Relaxed structures: Y3Ge2Si2

Films of Y3Ge2Si2 with (001) faces were cut to different thicknesses. Each has the bulk's composition, and bare surfaces. Indices refer to the conventional cell of the ordered crystal (C2/m). The in-plane lattice was held at the bulk's, and all atoms relaxed.

Y3Ge2Si2 (C2/m), relaxed in PBEsol:
{"group": "C2/m", "cell": {"a": 10.518, "b": 4.097, "c": 7.327, "beta": 114.22}, "sites": [["Ge", "4i", 0.038, 0.5, 0.3421], ["Si", "4i", 0.1939, 0.5, 0.9267], ["Y", "2a", 0, 0, 0], ["Y", "4i", 0.1819, 0, 0.6403]]}

The (001) surface of Y3Ge2Si2 (C2/m), 6.7 Å film, relaxed in r2SCAN:
7
Lattice="5.7113 0.0006 0 -1.5082 3.8663 0 0 0 17.8051" pbc="T T F"
Y 4.186 3.86 6.51
Ge 2.822 1.101 6.602
Si 4.294 1.675 8.405
Y 1.371 2.762 8.903
Si 4.159 3.85 9.4
Ge 1.428 0.557 11.203
Y 4.267 1.664 11.295

The (001) surface of Y3Ge2Si2 (C2/m), 6.7 Å film, relaxed in PBEsol:
7
Lattice="5.644 0.0028 0 -1.489 3.817 0 0 0 17.8051" pbc="T T F"
Y 4.139 3.813 6.518
Ge 2.758 1.076 6.598
Si 4.219 1.646 8.411
Y 1.356 2.728 8.903
Si 4.136 3.812 9.394
Ge 1.442 0.562 11.207
Y 4.216 1.645 11.287

The (001) surface of Y3Ge2Si2 (C2/m), 13.4 Å film, relaxed in r2SCAN:
14
Lattice="5.7113 0.0006 0 -1.5082 3.8663 0 0 0 24.483" pbc="T T F"
Y 0.073 0.029 6.475
Ge 2.941 1.147 6.53
Si 4.368 1.704 8.377
Y 1.449 2.793 8.851
Si 0.043 0.017 9.356
Ge 1.612 0.629 11.079
Y 4.324 1.687 11.305
Y 1.297 2.733 13.178
Ge 4.008 3.791 13.404
Si 1.374 0.536 15.127
Y 4.171 1.627 15.632
Si 1.252 2.716 16.106
Y 1.344 0.524 18.008
Ge 2.68 3.273 17.952

The (001) surface of Y3Ge2Si2 (C2/m), 13.4 Å film, relaxed in PBEsol:
14
Lattice="5.644 0.0028 0 -1.489 3.817 0 0 0 24.483" pbc="T T F"
Ge 2.78 1.084 6.547
Y 4.13 3.81 6.522
Si 4.175 1.629 8.417
Y 1.337 2.72 8.89
Si 4.142 3.815 9.385
Ge 1.526 0.595 11.158
Y 4.225 1.648 11.316
Y 1.331 2.718 13.167
Ge 4.03 3.771 13.325
Si 1.414 0.552 15.098
Y 4.219 1.646 15.593
Si 1.381 2.737 16.066
Ge 2.776 3.282 17.936
Y 1.425 0.556 17.961

The (001) surface of Y3Ge2Si2 (C2/m), 20.0 Å film, relaxed in r2SCAN:
21
Lattice="5.7113 0.0006 0 -1.5082 3.8663 0 0 0 31.1608" pbc="T T F"
Y 0.157 0.061 6.448
Ge 3.029 1.181 6.494
Si 4.439 1.732 8.352
Y 1.529 2.824 8.819
Si 0.118 0.046 9.326
Ge 1.679 0.655 11.057
Y 4.388 1.712 11.276
Y 1.395 2.772 13.155
Ge 4.125 3.837 13.315
Si 1.449 0.565 15.09
Y 4.25 1.658 15.58
Si 1.339 2.75 16.071
Ge 2.866 3.345 17.845
Y 1.392 0.543 18.005
Y 4.111 1.604 19.885
Ge 1.109 2.66 20.103
Si 2.67 3.269 21.835
Y 1.259 0.491 22.341
Si 4.06 1.584 22.809
Ge -0.241 2.133 24.667
Y 2.631 3.254 24.713

The (001) surface of Y3Ge2Si2 (C2/m), 20.0 Å film, relaxed in PBEsol:
21
Lattice="5.644 0.0028 0 -1.489 3.817 0 0 0 31.1608" pbc="T T F"
Y 0.027 0.011 6.514
Ge 2.831 1.104 6.532
Si 4.216 1.645 8.408
Y 1.38 2.737 8.882
Si 0.017 0.007 9.376
Ge 1.547 0.603 11.149
Y 4.236 1.652 11.308
Y 1.342 2.722 13.178
Ge 4.049 3.778 13.289
Si 1.396 0.545 15.093
Y 4.2 1.638 15.58
Si 1.36 2.73 16.068
Ge 2.863 3.316 17.872
Y 1.415 0.552 17.983
Y 4.164 1.624 19.852
Ge 1.209 2.671 20.011
Si 2.739 3.267 21.785
Y 1.377 0.537 22.278
Si 4.184 1.632 22.753
Ge -0.075 2.17 24.629
Y 2.729 3.264 24.647
